Orthorhombic HfSnS4 from first principles

The starting structure is that of SnS2 (P6_3mc), with 1/2 of the Sn replaced by Hf in one ordered arrangement.

The geometry is from HSE06+D3 (VASP, 450 eV cutoff) under symmetry constraints. Single-point runs followed with r2SCAN+rVV10 (VASP). Values from r2SCAN+D3(BJ) (our DFT code) and the machine-learned potential PET-OMAD-S+D3(BJ) follow a separate relaxation.

Computing times, on virtual CPUs of a shared AMD EPYC server
Method | k-points | One run
HSE06+D3 (VASP) | 5×3×2 | not given
r2SCAN+D3(BJ) (our DFT code) | 6×4×2 | 68 s on 1 CPU
r2SCAN+rVV10 (VASP) | 6×4×2 | not given
TASK (VASP) | 6×4×2 | not given
PET-OMAD-S+D3(BJ) | n/a | under 1 s on 1 CPU
One run is the wall time to compute the 12-atom cell from scratch, at fixed geometry with those k-points, plus any analysis of its bands, orbitals and charges, which differs between methods. Semilocal runs correct the energies, forces and stresses of HSE06+D3 (VASP) for a coarse k-mesh, and a single run's time leaves them out.

The formation energy's elemental references include the S8 molecule. HSE06+D3 (VASP): In tests on layered crystals, this functional mostly had a layer's own lattice within 1%, but put the layers 2 to 3% too far apart. The HSE06+D3 k-mesh is coarse, which can put its gap about 0.05 eV off.

The crystal is orthorhombic, Pmc21 (No. 26), with a = 3.622 Å, b = 6.352 Å, c = 12.201 Å. Its sites are S 2b (1/2, 0.171, 0.2439), 2a (0, 0.005, 0.5066), 2a (0, 0.668, 0.2429), 2b (1/2, 0.490, 0.0065); Sn 2b (1/2, 0.169, 0.6243); Hf 2a (0, 0.331, 0.1257). Hf has 6 S at 2.53 to 2.58 Å; Sn has 6 S at 2.54 to 2.61 Å.

Property | Method and value
Band gap (eV) | HSE06+D3 gives 1.17, r2SCAN+D3(BJ) gives 0.48, r2SCAN+rVV10 gives 0.62
Formation energy (eV/atom) | r2SCAN+D3(BJ) gives −1.184, PET-OMAD-S+D3(BJ) gives −1.103
Volume per atom (Å³) | HSE06+D3 gives 23.39, r2SCAN+D3(BJ) gives 23.00, PET-OMAD-S+D3(BJ) gives 21.03
Bulk modulus (GPa) | PET-OMAD-S+D3(BJ) gives 46
Harmonic-mean electron mass (m_e) | r2SCAN+D3(BJ) gives 0.501
Harmonic-mean hole mass (m_e) | r2SCAN+D3(BJ) gives 0.81

rVV10 in our DFT code disagrees on the band gap, giving 0.00 eV.

At 0 K, rVV10 in our DFT code finds no imaginary vibration at the zone centre.